Crystal record: Pt2PdTe6 (P-31m)

The starting structure is a calculated one from the Alexandria database (agm005689494).

Our DFT code relaxed the cell in r2SCAN, with our DFT code's soft PAW datasets, plane waves to 500 eV, Gaussian smearing of 0.1 eV. That geometry also served for the hybrid HSE06 (our DFT code). A copy was also relaxed with PBEsol (our DFT code).

Computing times, on virtual CPUs of a shared AMD EPYC server
Method | k-points | One run
r2SCAN (our DFT code) | 5×5×6 | 62 s on 1 CPU
r2SCAN (VASP) | 5×5×6 | not given
PBEsol (our DFT code) | 5×5×6 | 46 s on 1 CPU
r2SCAN+SOC (our DFT code) | 5×5×6 | 64 s on 2 CPUs
TM (VASP) | 5×5×6 | not given
HSE06 (our DFT code) | 5×5×6 | 45 s on 8 CPUs
HSE12s (our DFT code) | 5×5×6 | 1.8 min on 8 CPUs
One run is the wall time to compute the 9-atom cell from scratch, at fixed geometry with those k-points, plus any analysis of its bands, orbitals and charges, which differs between methods.

HSE06 tends to make a metal's bands too wide and its moments too large, so a GGA is often nearer to measurement. The density of states is a broadened average over interpolated bands, and can be 20% or more from the value at the Fermi level itself.

Property | Method and value
Formation energy (eV/atom) | r2SCAN gives −0.401, PBEsol gives −0.397
Volume per atom (Å³) | r2SCAN gives 25.58, PBEsol gives 24.21
Bulk modulus (GPa) | PBEsol gives 64
Density of states at E_F (states/eV per atom) | r2SCAN gives 0.34, HSE06 gives 0.27, PBEsol gives 0.36
Shear modulus (GPa) | PBEsol gives 35
Debye temperature from elasticity (K) | PBEsol gives 220

It has no band gap in r2SCAN. It has none in HSE06 or HSE12s either.

At 0 K, PBEsol finds no imaginary vibration at the zone centre, though the machine-learned potential SevenNet-0 finds almost no stiffness against one strain.

The crystal is trigonal (P-31m). Its primitive cell in JSON:
{"lattice_angstrom": [[7.0271, 0.0, 0.0], [-3.5136, 6.0857, 0.0], [0.0, 0.0, 5.3825]], "species": ["Pd", "Te", "Te", "Te", "Te", "Te", "Te", "Pt", "Pt"], "fractional": [[0.0, 0.0, 0.0], [0.3363, 0.0, 0.2539], [0.6637, 0.0, 0.7461], [0.0, 0.3363, 0.2539], [0.0, 0.6637, 0.7461], [0.6637, 0.6637, 0.2539], [0.3363, 0.3363, 0.7461], [0.3333, 0.6667, 0.0], [0.6667, 0.3333, 0.0]]}